Relaxed structures: MoSeTe

In MoSeTe, one Mo atom in 8 (next to 6 Te) was replaced by W or Bi. All runs used one cell of 24 atoms, in which the atoms and the lattice relaxed.

W substituting for Mo (next to 6 Te) in MoSeTe (P-6m2), 1 in 8, relaxed in PBE+D3(BJ) (GPAW):
{"group": "P-6m2", "cell": {"a": 6.759, "c": 13.176}, "sites": [["Mo", "1f", "2/3", "1/3", 0.5], ["Mo", "3j", 0.5002, 0.0005, 0], ["Mo", "3k", 0.1667, 0.3333, 0.5], ["Se", "2g", 0, 0, 0.3756], ["Se", "6n", 0.5, 0, 0.3756], ["Te", "2i", "2/3", "1/3", 0.1412], ["Te", "6n", 0.1672, 0.3344, 0.1412], ["W", "1a", 0, 0, 0]]}

Bi substituting for Mo (next to 6 Te) in MoSeTe (P-6m2), 1 in 8, relaxed in PBE+D3(BJ) (GPAW):
{"group": "P-6m2", "cell": {"a": 6.742, "c": 13.893}, "sites": [["Bi", "1a", 0, 0, 0], ["Mo", "1f", "2/3", "1/3", 0.5], ["Mo", "3j", 0.0591, 0.5296, 0], ["Mo", "3k", 0.167, 0.3341, 0.5], ["Se", "2g", 0, 0, 0.3821], ["Se", "6n", 0.5007, 0.0013, 0.3816], ["Te", "2i", "2/3", "1/3", 0.1141], ["Te", "6n", 0.1797, 0.3595, 0.16]]}
